Computed properties of Zr3ReAl3Si2 (P-62m)

This crystal was derived from Zr3MnAl3Si2 (P-62m) by replacing Mn by Re.

Method
We optimised the atoms and lattice with plane-wave r2SCAN in our DFT code, keeping the symmetry. For comparison we relaxed it with the hybrid HSE06 (our DFT code), the machine-learned potential SevenNet-l3i5 and rMS-RPBEl (VASP).

Computing times, on virtual CPUs of a shared AMD EPYC server
Method | k-points | One run
r2SCAN (our DFT code) | 6×6×9 | 52 s on 1 CPU
r2SCAN+rVV10 (our DFT code) | 6×6×9 | 62 s on 1 CPU
rMS-RPBEl (VASP) | 6×6×9 | not given
HSE06 (our DFT code) | 6×6×9 | 1.9 min on 6 CPUs
SevenNet-l3i5 | n/a | under 1 s on 1 CPU
One run is the wall time to compute the 9-atom cell from scratch, at fixed geometry with those k-points, plus any analysis of its bands, orbitals and charges, which differs between methods.

HSE06 tends to make a metal's bands too wide and its moments too large, so a GGA is often nearer to measurement. rMS-RPBEl is a regularised meta-GGA “made simple”, meant for molecules on metals. The density of states is a broadened average over interpolated bands, and can be 20% or more from the value at the Fermi level itself.

Structure
The crystal is hexagonal (P-62m). Its primitive cell in extended XYZ format, in Å:
9
Lattice="6.6053 0 0 -3.3027 5.7204 0 0 0 4.1109" pbc="T T T"
Al -0.783 1.356 2.055
Al 1.566 0 2.055
Al 2.52 4.364 2.055
Si 3.303 1.907 2.055
Si 0 3.814 2.055
Re 0 0 0
Zr -1.896 3.284 0
Zr 3.792 0 0
Zr 1.407 2.436 0

Stability
At 0 K, PBEsol in our DFT code finds no imaginary vibration at the zone centre.

Properties
Property | r2SCAN | HSE06 | SevenNet-l3i5 | rMS-RPBEl
Formation energy (eV/atom) | −0.634 | −0.666 | −0.639 | −0.580
Volume per atom (Å³) | 17.26 | 17.20 | 17.44 | 17.38
Bulk modulus (GPa) | 139 | 130 | 136 | n/a
Density of states at E_F (states/eV per atom) | 0.51 | 0.42 | n/a | 0.53
Shear modulus (GPa) | 88 | 90 | 42 | n/a
Debye temperature from elasticity (K) | 474 | 477 | 334 | n/a

It has no band gap in r2SCAN. It has none in HSE06 either.